CaLi2Al (P63/mmc)

CaLi2Al was modelled from CaCu2Al (P63/mmc) by replacing Cu by Li.

Method
VASP relaxed the cell in r2SCAN, with PBE PAW potentials (Li_sv, Al, Ca_sv), a 520 eV cutoff, Gaussian smearing of 0.1 eV. That geometry also served for HLE17 (VASP). A copy was also relaxed with PBEsol (Quantum ESPRESSO) and the machine-learned potential PET-OMAD-S.

Computing times, on virtual CPUs of a shared Intel Xeon server
Method | k-points | One run
r2SCAN (VASP) | 11×11×4 | not given
r2SCAN (GPAW) | 11×11×4 | 2.6 min on 4 CPUs
PBEsol (Quantum ESPRESSO) | 11×11×4 | not given
HLE17 (VASP) | 11×11×4 | not given
PET-OMAD-S | n/a | under 1 s on 1 CPU
One run is the wall time to compute the 8-atom cell from scratch, at fixed geometry with those k-points, plus any analysis of its bands, orbitals and charges, which differs between methods.

HLE17 is the meta-GGA TPSS with its exchange raised by a quarter and its correlation halved, for band gaps. The density of states is a broadened average over interpolated bands, and can be 20% or more from the value at the Fermi level itself.

Structure
The crystal is hexagonal, P63/mmc (No. 194), with a = 4.727 Å, c = 9.421 Å. Its sites are Al 2a (0, 0, 0); Ca 2c (1/3, 2/3, 1/4); Li 4f (2/3, 1/3, 0.065).

Properties
Formation energy (eV/atom): r2SCAN gives −0.044, PBEsol gives −0.034, PET-OMAD-S gives −0.039
Volume per atom (Å³): r2SCAN gives 22.79, PBEsol gives 22.05, PET-OMAD-S gives 22.07
Bulk modulus (GPa): PET-OMAD-S gives 24
Density of states at E_F (states/eV per atom): r2SCAN gives 0.50, PBEsol gives 0.55, HLE17 gives 0.59

It has no band gap in r2SCAN.

Stability
At 0 K, PET-OMAD-S finds no imaginary vibration in a supercell of 32 atoms.